Sr3CaIr2Rh6 (R3m)

Sr3CaIr2Rh6 was modelled from Ca2IrRh3 (R-3m) by replacing 75% of the Ca by Sr in an ordered pattern.

Method
We optimised the atoms and lattice with plane-wave r2SCAN in VASP, keeping the symmetry. For comparison we relaxed it with PBEsol (GPAW) and the machine-learned potential PET-OMAD-S.

Computing times, on virtual CPUs of a shared Intel Xeon server
Method | k-points | One run
r2SCAN (VASP) | 7×7×7 | not given
r2SCAN (GPAW) | 7×7×7 | 15 min on 8 CPUs
PBEsol (GPAW) | 7×7×7 | 4.3 min on 8 CPUs
PET-OMAD-S | n/a | under 1 s on 1 CPU
One run is the wall time to compute the 12-atom cell from scratch, at fixed geometry with those k-points, plus any analysis of its bands, orbitals and charges, which differs between methods.

The density of states is a broadened average over interpolated bands, and can be 20% or more from the value at the Fermi level itself.

Structure
Trigonal, R3m (No. 160, hexagonal axes), with a = 5.475 Å, c = 25.986 Å
Ca 3a (0, 0, 0.8121)
Sr 3a (0, 0, 0.3140), 3a (0, 0, 0.6864), 3a (0, 0, 0.1882)
Rh 9b (0.5046, 0.0092, 0.2473), 9b (0.1626, 0.3251, 0.0859)
Ir 3a (0, 0, 0.0000), 3a (0, 0, 0.4999)

Properties
Method | Formation energy (eV/atom) | Volume per atom (Å³) | Bulk modulus (GPa) | Density of states within 0.4 eV of E_F (states/eV per atom)
r2SCAN | −0.336 | 18.74 | n/a | 0.95
PBEsol | −0.249 | 18.35 | n/a | 1.09
PET-OMAD-S | −0.249 | 18.15 | 132 | n/a

It has no band gap in r2SCAN, and the states at the Fermi level are mainly Rh d and Ir d.

Stability
At 0 K, PET-OMAD-S finds no imaginary vibration in a supercell of 48 atoms.